Relaxed structures: WMoS2Se2

Sheets with different numbers of (100) layers were taken from layered WMoS2Se2, stacked as in the bulk. Indices refer to the conventional cell of the ordered crystal (Cm). Each sheet stands free in vacuum, and its atoms and in-plane lattice relaxed.

A sheet of WMoS2Se2 (Cm), 1 layer, relaxed in PBE+D3(BJ) (GPAW):
6
Lattice="5.5686 0 0 0 3.2159 0 0 0 16.3792" pbc="T T F"
Se 3.714 0 6.489
S 0.925 1.608 6.63
W 0.026 0 8.187
Mo 2.76 1.608 8.187
S 0.925 1.608 9.744
Se 3.714 0 9.885

A sheet of WMoS2Se2 (Cm), 2 layers, relaxed in PBE+D3(BJ) (GPAW):
12
Lattice="5.569 0 0 0 3.2152 0 0 0 22.6048" pbc="T T F"
Se 3.716 0 6.475
S 0.928 1.608 6.614
W 0.03 0 8.171
Mo 2.761 1.608 8.172
S 0.924 1.608 9.731
Se 3.72 0 9.863
Se 2.704 1.608 12.739
S 5.494 0 12.868
Mo 1.755 0 14.432
W 4.591 1.608 14.423
S 5.487 0 15.983
Se 2.713 1.608 16.127
